Relaxed structures: Sb2Se2Te

Biaxial strain was applied to a sheet of Sb2Se2Te in its plane. Positive strain is tensile. Only the atoms relaxed in the strained cells.

A sheet of Sb2Se2Te, -3% biaxial strain in its plane, relaxed in r2SCAN (VASP):
5
Lattice="3.9955 0 0 -1.9977 3.4602 0 0 0 20.1296" pbc="T T F"
Se 0 2.307 6.393
Sb 1.998 1.153 7.949
Te 0 0 10.065
Sb 0 2.307 12.181
Se 1.998 1.153 13.736

A sheet of Sb2Se2Te, -1.5% biaxial strain in its plane, relaxed in r2SCAN (VASP):
5
Lattice="4.0573 0 0 -2.0286 3.5137 0 0 0 20.1296" pbc="T T F"
Se 0 2.342 6.444
Sb 2.029 1.171 7.971
Te 0 0 10.065
Sb 0 2.342 12.158
Se 2.029 1.171 13.685

A sheet of Sb2Se2Te, +1.5% biaxial strain in its plane, relaxed in r2SCAN (VASP):
5
Lattice="4.1808 0 0 -2.0904 3.6207 0 0 0 20.1296" pbc="T T F"
Se 0 2.414 6.545
Sb 2.09 1.207 8.015
Te 0 0 10.065
Sb 0 2.414 12.115
Se 2.09 1.207 13.584

A sheet of Sb2Se2Te, +3% biaxial strain in its plane, relaxed in r2SCAN (VASP):
5
Lattice="4.2426 0 0 -2.1213 3.6742 0 0 0 20.1296" pbc="T T F"
Se 0 2.449 6.597
Sb 2.121 1.225 8.036
Te 0 0 10.065
Sb 0 2.449 12.094
Se 2.121 1.225 13.533
